Relaxed structures: Cd3Hg3S5Te

One point defect at a time was put into Cd3Hg3S5Te: Cd vacancy (site 2 of 3); Te interstitial; Cu interstitial. The perfect cell has 36 atoms. Its lattice was held, and the atoms relaxed.

A neutral Cd vacancy (site 2 of 3) in Cd3Hg3S5Te (P3m1), 36-atom cell, relaxed in r2SCAN:
{"group": "P31m", "cell": {"a": 7.362, "c": 20.851}, "sites": [["Cd", "2b", "1/3", "2/3", 0.3187], ["Cd", "3c", 0, 0.6667, 0.6822], ["Cd", "3c", 0, 0.6687, 0.1717], ["Hg", "1a", 0, 0, 0.8446], ["Hg", "2b", "1/3", "2/3", 0.8449], ["Hg", "3c", 0, 0.3195, 0.4726], ["Hg", "3c", 0, 0.3331, 0.0091], ["S", "1a", 0, 0, 0.4334], ["S", "1a", 0, 0, 0.966], ["S", "2b", "1/3", "2/3", 0.4462], ["S", "2b", "1/3", "2/3", 0.9662], ["S", "3c", 0, 0.3339, 0.13], ["S", "3c", 0, 0.6665, 0.8024], ["S", "3c", 0, 0.6674, 0.2911], ["Te", "3c", 0, 0.3328, 0.6176]]}

A neutral Cd vacancy (site 2 of 3) in Cd3Hg3S5Te (P3m1), 36-atom cell, relaxed in PBEsol:
{"group": "P31m", "cell": {"a": 7.291, "c": 20.671}, "sites": [["Cd", "2b", "1/3", "2/3", 0.3184], ["Cd", "3c", 0, 0.6664, 0.6819], ["Cd", "3c", 0, 0.668, 0.1721], ["Hg", "1a", 0, 0, 0.8442], ["Hg", "2b", "1/3", "2/3", 0.8445], ["Hg", "3c", 0, 0.3193, 0.4739], ["Hg", "3c", 0, 0.3331, 0.009], ["S", "1a", 0, 0, 0.4324], ["S", "1a", 0, 0, 0.966], ["S", "2b", "1/3", "2/3", 0.4459], ["S", "2b", "1/3", "2/3", 0.9661], ["S", "3c", 0, 0.3337, 0.1302], ["S", "3c", 0, 0.6664, 0.8022], ["S", "3c", 0, 0.6706, 0.2918], ["Te", "3c", 0, 0.3326, 0.6169]]}

A neutral Te interstitial in Cd3Hg3S5Te (P3m1), 36-atom cell, relaxed in r2SCAN:
37
Lattice="6.3759 -3.6811 0 0 7.3622 0 0 0 20.8513" pbc="T T T"
Hg 0.002 0.147 0.032
Hg 2.115 3.843 0.006
Hg 4.234 0.175 0.157
S 0.028 0.02 2.604
S 2.127 3.681 2.577
S 4.258 0.015 2.68
Cd 0.017 2.463 3.347
Cd 4.268 2.499 3.298
Cd 2.129 6.112 3.316
S 4.261 2.414 5.817
S 2.168 6.025 5.847
S 0.019 2.422 5.886
Cd 2.15 1.126 6.454
Cd 6.37 1.229 6.607
Cd 4.306 4.861 6.642
S 2.27 0.908 8.985
S 6.277 1.075 9.128
S 4.297 4.141 9.082
Hg 1.686 3.216 9.312
Hg 0.345 7.045 10.064
Hg 4.169 -1.3 10.449
Te 3.759 0.973 11.647
Te 2.18 4.079 12.74
Te 6.345 -3.399 12.88
Te 4.274 0.321 14.239
Cd 0.363 2.682 14.214
Cd 4.161 3.158 14.443
Cd 1.844 6.263 14.398
S 0.077 2.651 16.79
S 2.014 -1.035 16.929
S 4.229 2.844 16.955
Hg 2.185 1.438 17.613
Hg 6.236 1.396 17.609
Hg 4.26 -2.024 17.664
S 4.255 -2.276 20.197
S 2.134 1.365 20.167
S 6.344 1.359 20.165

A neutral Te interstitial in Cd3Hg3S5Te (P3m1), 36-atom cell, relaxed in PBEsol:
37
Lattice="6.3138 -3.6453 0 0 7.2906 0 0 0 20.6712" pbc="T T T"
Hg 0.002 0.141 0.025
Hg 2.096 3.806 0.017
Hg 4.183 0.168 0.15
S 0.007 0.023 2.583
S 2.094 3.659 2.574
S 4.195 0.017 2.666
Cd 0.003 2.443 3.314
Cd 4.211 2.473 3.283
Cd 2.082 6.068 3.321
S 0 2.386 5.84
S 4.21 2.391 5.792
S 2.098 5.987 5.844
Cd 2.117 1.144 6.451
Cd 6.28 1.177 6.584
Cd 4.225 4.826 6.553
S 2.264 0.967 8.974
S 4.254 4.132 8.997
S 6.109 0.972 9.095
Hg 1.794 3.342 9.358
Hg 0.372 6.918 9.748
Hg 4.129 -1.277 10.428
Te 3.664 1.008 11.588
Te 2.219 4.012 12.598
Te 0.015 0.228 12.651
Cd 0.362 2.595 14.024
Te 4.261 0.31 14.168
Cd 4.217 3.139 14.321
Cd 1.84 6.192 14.262
S 0.077 2.618 16.591
S 2.001 -1.03 16.764
S 4.2 2.808 16.798
Hg 2.152 1.428 17.445
Hg 4.229 -2.019 17.501
Hg 6.196 1.363 17.454
S 4.211 -2.252 20.012
S 6.277 1.341 19.985
S 2.109 1.358 19.977
